Triclinic Ba4In2Te5Se3 from first principles

Ba4In2Te5Se3 was modelled from Ba2InTe4 (P21/m) by replacing 37.5% of the Te by Se in an ordered pattern.

r2SCAN: meta-GGA DFT (VASP), gave the structure
PBEsol: plane-wave DFT (GPAW), relaxed for itself
PET-OMAD-S: machine-learned potential, relaxed for itself

Computing times, on virtual CPUs of a shared Intel Xeon server
Method | k-points | One run
r2SCAN (VASP) | 4×5×4 | not given
PBEsol (GPAW) | 4×5×4 | 5.5 min on 8 CPUs
PET-OMAD-S | n/a | under 1 s on 1 CPU
One run is the wall time to compute the 14-atom cell from scratch, at fixed geometry with those k-points, plus any analysis of its bands, orbitals and charges, which differs between methods.

A machine-learned potential finds that this structure, once disturbed, distorts and gains at least 16 meV per atom. The density of states is a broadened average over interpolated bands, and can be 20% or more from the value at the Fermi level itself.

The crystal is triclinic (P1). Its primitive cell in extended XYZ format, in Å:
14
Lattice="8.1941 0.0065 -0.0148 0.0053 6.628 0.0102 -2.9685 0.012 9.3437" pbc="T T T"
In 3.824 5.039 7.698
In 1.442 1.683 1.718
Se 7.317 4.994 0.846
Se 1.877 0.073 7.006
Se 3.357 3.368 2.36
Te -2.017 1.683 8.372
Te 5.708 5.006 5.684
Te -0.501 1.678 3.668
Te 3.464 6.442 2.403
Te 1.781 3.184 6.969
Ba 0.673 4.991 4.062
Ba 4.454 1.696 5.206
Ba -0.707 5.001 8.761
Ba 5.944 1.687 0.619

At 0 K, PET-OMAD-S finds it unstable, with imaginary vibration in a supercell of 56 atoms (down to 108i cm⁻¹).

Property | Method and value
Formation energy (eV/atom) | r2SCAN gives −1.430, PBEsol gives −1.179, PET-OMAD-S gives −1.176
Volume per atom (Å³) | r2SCAN gives 36.23, PBEsol gives 34.31, PET-OMAD-S gives 34.27
Bulk modulus (GPa) | PET-OMAD-S gives 27
Density of states within 0.4 eV of E_F (states/eV per atom) | r2SCAN gives 0.09, PBEsol gives 0.09

It has no band gap in r2SCAN, and the states at the Fermi level are mainly Te p and Se p.